Magnetic moments of GeMnFe3O7 (P63)

The starting structure is that of Mn4SiO7 (P63), with the Mn on one of its sites replaced by Fe, and Si replaced by Ge.

Method
VASP relaxed the atoms and the lattice in PBE+U, with PBE PAW potentials (O, Mn_pv, Fe_pv, Ge_d), a 520 eV cutoff, Gaussian smearing of 0.05 eV, U = 3.9 eV on Mn d, U = 5.3 eV on Fe d and 3×3×5 k-points along the computed cell's own vectors. r2SCAN was run once at that geometry, with no U, from the same starting spins. The spins are collinear and spin–orbit coupling is left out, so no moment has an orbital part. An atom's moment is the part within a sphere round it, so the atoms' moments needn't add up to the cell's. In a test, such moments on V to Ni lay typically 0.2 to 0.4 μB from measured ordered moments. In a test, a search of spin orders like the one below ended with antiparallel spins for three in four known antiferromagnets, and with parallel ones for seven in eight ferromagnets.

Computing times, on virtual CPUs of a shared server
Method | k-points | Work | Runs | Total CPU time
PBE+U (VASP) | 3×3×5 | 1 cell of 24 atoms, relaxed | 7 | 14 h
r2SCAN (VASP) | 3×3×5 | 1 cell of 24 atoms, fixed geometry | 1 | 1.7 h
A total includes any relaxation, mostly from another method's geometry, and further runs for band edges, spin states, other properties or references, whose cells and meshes can differ.

The PBE+U formation energy is against the pure elements, each relaxed by the same method but with no U on Mn or Fe. It includes the fitted corrections of Wang et al. (2021) that the Materials Project uses: −0.687 eV for each O, −1.668 eV for each Mn and −2.256 eV for each Fe. In a test on known compounds, such values lay typically 0.05 eV per atom from measured enthalpies, and over 0.18 in one case of ten. It doesn't show whether the crystal is stable against other compounds.

Results
Net spin moment of the 24-atom cell: PBE+U gives 0.00 μB, r2SCAN gives 0.01 μB
Formation energy: PBE+U gives −1.764 eV/atom
Volume: PBE+U gives 11.60 Å³ per atom

In PBE+U the state given has antiparallel spins that cancel, and a gap at the computed k-points. Its spins started with sizes of 5 μB on Mn and 5 μB on Fe. The crystal was first relaxed from a start with parallel spins, and two other patterns of signs were then tried at that geometry. The lower lay 16 meV per atom of Fe or Mn below the first state, so it was relaxed in its turn and is the one given. The first had parallel spins, with a net moment of 30.00 μB for this cell. An order that wasn't tried may lie lower. The relaxation kept the symmetry of the atoms and their starting spins. Any distortions of under 0.02 Å were then averaged out.

Structure
The crystal is hexagonal (P63). Its 24-atom cell in JSON:
{"lattice_angstrom": [[8.0431, 0.0, 0.0], [-4.0216, 6.9655, 0.0], [0.0, 0.0, 4.9692]], "species": ["O", "O", "O", "O", "O", "O", "O", "O", "O", "O", "O", "O", "O", "O", "Mn", "Mn", "Fe", "Fe", "Fe", "Fe", "Fe", "Fe", "Ge", "Ge"], "fractional": [[0.6667, 0.3333, 0.2012], [0.3333, 0.6667, 0.7012], [0.1553, 0.9502, 0.7389], [0.9502, 0.795, 0.2389], [0.205, 0.1553, 0.2389], [0.795, 0.8447, 0.7389], [0.0498, 0.205, 0.7389], [0.8447, 0.0498, 0.2389], [0.3681, 0.881, 0.2168], [0.881, 0.513, 0.7168], [0.487, 0.3681, 0.7168], [0.513, 0.6319, 0.2168], [0.6319, 0.119, 0.7168], [0.119, 0.487, 0.2168], [0.0, 0.0, 0.4889], [0.0, 0.0, 0.9889], [0.7099, 0.5942, 0.9938], [0.4058, 0.1157, 0.9938], [0.8843, 0.2901, 0.9938], [0.1157, 0.7099, 0.4938], [0.5942, 0.8843, 0.4938], [0.2901, 0.4058, 0.4938], [0.3333, 0.6667, 0.0537], [0.6667, 0.3333, 0.5537]]}

Spin moments in μB, in the same order of atoms:
PBE+U: 0.04 −0.04 0.00 0.00 0.00 0.00 0.00 0.00 −0.01 0.01 0.01 −0.01 0.01 −0.01 3.19 −3.19 3.74 3.74 3.74 −3.74 −3.74 −3.74 0.00 0.00
r2SCAN: −0.08 0.08 0.00 0.00 0.00 0.00 0.00 0.00 0.01 −0.01 −0.01 0.01 −0.01 0.01 −3.07 3.07 −3.66 −3.66 −3.66 3.66 3.66 3.66 −0.01 0.01